Relaxed structures: Mo3ReS8

Biaxial strain was applied to Mo3ReS8 in the (001) plane. Positive strain is tensile. Indices refer to the conventional cell of the ordered crystal (Imm2). On the hexagonal axes of the simpler crystal in which Mo and Re aren't told apart, (001) is of the type {10-10}. The atoms and the rest of the lattice relaxed, so that the only stress is the imposed one.

Mo3ReS8 (Imm2), relaxed in LDA (SIESTA):
{"group": "Imm2", "cell": {"a": 3.111, "b": 23.825, "c": 5.414}, "sites": [["Mo", "2b", 0, 0.5, 0.6842], ["Mo", "4d", 0, 0.2499, 0.3338], ["Re", "2a", 0, 0, 0.6481], ["S", "4d", 0, 0.0683, 0.3326], ["S", "4d", 0, 0.1842, 0.6672], ["S", "4d", 0, 0.3159, 0.6664], ["S", "4d", 0, 0.4363, 0.3338]]}

Mo3ReS8 (Imm2), -1% biaxial strain in the (001) plane, relaxed in PBE+D3(BJ) (VASP):
{"group": "Imm2", "cell": {"a": 3.102, "b": 23.857, "c": 5.469}, "sites": [["Mo", "2b", 0, 0.5, 0.6847], ["Mo", "4d", 0, 0.2499, 0.3336], ["Re", "2a", 0, 0, 0.6481], ["S", "4d", 0, 0.0684, 0.3331], ["S", "4d", 0, 0.1841, 0.6662], ["S", "4d", 0, 0.3158, 0.6653], ["S", "4d", 0, 0.4363, 0.3353]]}

Mo3ReS8 (Imm2), -1% biaxial strain in the (001) plane, relaxed in LDA (SIESTA):
{"group": "Imm2", "cell": {"a": 3.08, "b": 23.584, "c": 5.432}, "sites": [["Mo", "2b", 0, 0.5, 0.6846], ["Mo", "4d", 0, 0.2499, 0.3338], ["Re", "2a", 0, 0, 0.6477], ["S", "4d", 0, 0.0691, 0.3334], ["S", "4d", 0, 0.1834, 0.6664], ["S", "4d", 0, 0.3166, 0.6655], ["S", "4d", 0, 0.4356, 0.3349]]}

Mo3ReS8 (Imm2), +1% biaxial strain in the (001) plane, relaxed in PBE+D3(BJ) (VASP):
{"group": "Imm2", "cell": {"a": 3.165, "b": 24.339, "c": 5.437}, "sites": [["Mo", "2b", 0, 0.5, 0.6833], ["Mo", "4d", 0, 0.2499, 0.3343], ["Re", "2a", 0, 0, 0.6486], ["S", "4d", 0, 0.0667, 0.331], ["S", "4d", 0, 0.1856, 0.6684], ["S", "4d", 0, 0.3144, 0.6677], ["S", "4d", 0, 0.4378, 0.3327]]}

Mo3ReS8 (Imm2), +1% biaxial strain in the (001) plane, relaxed in LDA (SIESTA):
{"group": "Imm2", "cell": {"a": 3.142, "b": 24.061, "c": 5.398}, "sites": [["Mo", "2b", 0, 0.5, 0.6841], ["Mo", "4d", 0, 0.2499, 0.3338], ["Re", "2a", 0, 0, 0.6482], ["S", "4d", 0, 0.0674, 0.3318], ["S", "4d", 0, 0.1849, 0.668], ["S", "4d", 0, 0.3151, 0.6673], ["S", "4d", 0, 0.4372, 0.3329]]}

Mo3ReS8 (Imm2), +2% biaxial strain in the (001) plane, relaxed in PBE+D3(BJ) (VASP):
{"group": "Imm2", "cell": {"a": 3.196, "b": 24.58, "c": 5.422}, "sites": [["Mo", "2b", 0, 0.5, 0.6823], ["Mo", "4d", 0, 0.2499, 0.3348], ["Re", "2a", 0, 0, 0.6489], ["S", "4d", 0, 0.0657, 0.3299], ["S", "4d", 0, 0.1863, 0.6696], ["S", "4d", 0, 0.3137, 0.6691], ["S", "4d", 0, 0.4387, 0.3311]]}

Mo3ReS8 (Imm2), +2% biaxial strain in the (001) plane, relaxed in LDA (SIESTA):
{"group": "Imm2", "cell": {"a": 3.174, "b": 24.299, "c": 5.383}, "sites": [["Mo", "2b", 0, 0.5, 0.6834], ["Mo", "4d", 0, 0.2499, 0.3342], ["Re", "2a", 0, 0, 0.6486], ["S", "4d", 0, 0.0665, 0.3308], ["S", "4d", 0, 0.1857, 0.6691], ["S", "4d", 0, 0.3144, 0.6685], ["S", "4d", 0, 0.438, 0.3314]]}

Mo3ReS8 (Imm2), +2% biaxial strain in the (001) plane, other dimensions held, relaxed in PBE+D3(BJ) (VASP):
{"group": "Imm2", "cell": {"a": 3.196, "b": 24.58, "c": 5.452}, "sites": [["Mo", "2b", 0, 0.5, 0.6826], ["Mo", "4d", 0, 0.2499, 0.3346], ["Re", "2a", 0, 0, 0.649], ["S", "4d", 0, 0.0655, 0.3305], ["S", "4d", 0, 0.1865, 0.6691], ["S", "4d", 0, 0.3136, 0.6685], ["S", "4d", 0, 0.4388, 0.3316]]}

Mo3ReS8 (Imm2), +2% biaxial strain in the (001) plane, other dimensions held, relaxed in LDA (SIESTA):
{"group": "Imm2", "cell": {"a": 3.174, "b": 24.299, "c": 5.414}, "sites": [["Mo", "2b", 0, 0.5, 0.6835], ["Mo", "4d", 0, 0.2499, 0.3344], ["Re", "2a", 0, 0, 0.6482], ["S", "4d", 0, 0.0663, 0.331], ["S", "4d", 0, 0.1858, 0.6689], ["S", "4d", 0, 0.3142, 0.6683], ["S", "4d", 0, 0.4382, 0.3316]]}
